Crystal record: Cr2HfSi2 (Pbcm)

The starting structure is that of Fe2HfSi2 (Pbcm), with Fe replaced by Cr.

Method
VASP relaxed the atoms and the lattice in PBE, with PBE PAW potentials (Si, Cr_pv, Hf_pv), a 520 eV cutoff, Gaussian smearing of 0.1 eV and 4×4×5 k-points along the computed cell's own vectors. The spins are collinear and spin–orbit coupling is left out, so no moment has an orbital part. An atom's moment is the part within a sphere round it, so the atoms' moments needn't add up to the cell's. In a test, such moments on V to Ni lay typically 0.2 to 0.4 μB from measured ordered moments. In a test, a search of spin orders like the one below ended with antiparallel spins for three in four known antiferromagnets, and with parallel ones for seven in eight ferromagnets.

Computing times, on virtual CPUs of a shared Intel Xeon server
Method | k-points | Work | Runs | Total CPU time
PBE (VASP) | 4×4×5 | 1 cell of 20 atoms, relaxed | 4 | 3 h
A total includes any relaxation, mostly from another method's geometry, and further runs for band edges, spin states, other properties or references, whose cells and meshes can differ.

The PBE formation energy is against the pure elements, each relaxed by the same method, and has no fitted corrections. In a test on known compounds, such values lay typically 0.05 eV per atom from measured enthalpies, and over 0.18 in one case of ten. It doesn't show whether the crystal is stable against other compounds.

Results
Net spin moment of the 20-atom cell: PBE gives 3.70 μB
Formation energy: PBE gives −0.446 eV/atom
Volume: PBE gives 13.95 Å³ per atom

In PBE the state given has parallel spins, and no gap or one of under 0.1 eV. Its spins started with sizes of 3 μB on Cr. The crystal was first relaxed from a start with parallel spins, and two other patterns of signs were then tried at that geometry. The first state is the one given. The nearest other had antiparallel spins that cancel, and lay 10 meV per atom of Cr above it. So small a difference leaves the true order open. The relaxation kept the symmetry of the atoms and their starting spins. Any distortions of under 0.02 Å were then averaged out.

Structure
The crystal is orthorhombic, Pbcm (No. 57), with a = 7.614 Å, b = 7.337 Å, c = 4.996 Å. These and the sites are of the conventional cell, and the computed one has 20 atoms.

Element | Site | Position | Spin moment in PBE (μB)
Si | 4d | 0.4213, 0.4506, 1/4 | −0.01
Si | 4c | 0.0423, 3/4, 0 | −0.02
Cr | 4d | 0.1179, 0.4944, 1/4 | 0.68
Cr | 4c | 0.6284, 1/4, 0 | 0.30
Hf | 4d | 0.2560, 0.1109, 1/4 | −0.04